Relaxed structures: Ta4Nb2CN5

One point defect at a time was put into Ta4Nb2CN5: N vacancy (site 3 of 5); Nb vacancy (6-fold site). The perfect cell has 24 atoms. Its lattice was held, and the atoms relaxed.

A neutral N vacancy (site 3 of 5) in Ta4Nb2CN5 (Pm), 24-atom cell, relaxed in PBE (VASP):
23
Lattice="0 -5.8461 0 5.2355 -2.9231 0.0017 0.003 2.9231 9.1384" pbc="T T T"
C 3.16 -5.846 0.013
Nb 2.596 -4.386 1.529
Nb 2.596 -1.461 1.529
N 0.964 -2.923 1.802
N 0.966 0 1.797
N 3.63 -2.923 2.833
N 3.61 -5.846 2.859
Ta 5.211 -7.311 3.059
Ta 5.211 -4.381 3.059
N 0.614 0 4.547
N 0.544 -2.923 4.583
Ta 2.63 -2.923 4.61
Ta 2.657 0 4.646
Ta 0.024 -1.445 6.078
Ta 0.024 1.445 6.078
N 3.694 -2.923 6.373
N 1.014 -2.923 7.27
N 1.092 0 7.276
Ta 2.647 -4.364 7.62
Ta 2.647 -1.483 7.62
Nb 0.012 -2.923 9.087
Nb 0.034 0 9.103
C 3.161 0 9.115

A neutral Nb vacancy (6-fold site) in Ta4Nb2CN5 (Pm), 24-atom cell, relaxed in PBE (VASP):
23
Lattice="0 -5.8461 0 5.2355 -2.9231 0.0017 0.003 2.9231 9.1384" pbc="T T T"
Nb 0.006 -5.824 0.006
Nb 0.006 -2.946 0.006
Nb 2.587 -1.462 1.542
N 0.865 -2.811 1.823
N 0.865 -0.112 1.823
N 3.648 -5.935 2.87
N 3.648 -2.834 2.87
Ta 0.037 -4.385 2.998
Ta 5.092 -4.385 3.068
N 0.594 -2.929 4.554
Ta 2.646 -2.9 4.578
N 0.594 0.006 4.554
Ta 2.646 -0.023 4.578
Ta 0.046 -1.462 6.085
Ta 0.039 1.462 6.081
N 3.7 -5.853 6.327
N 3.7 -2.916 6.327
N 1.044 -2.909 7.323
N 1.044 -0.014 7.323
Ta 2.658 -4.385 7.576
Ta 2.679 -1.462 7.648
C 3.2 -2.971 9.094
C 3.2 0.048 9.094
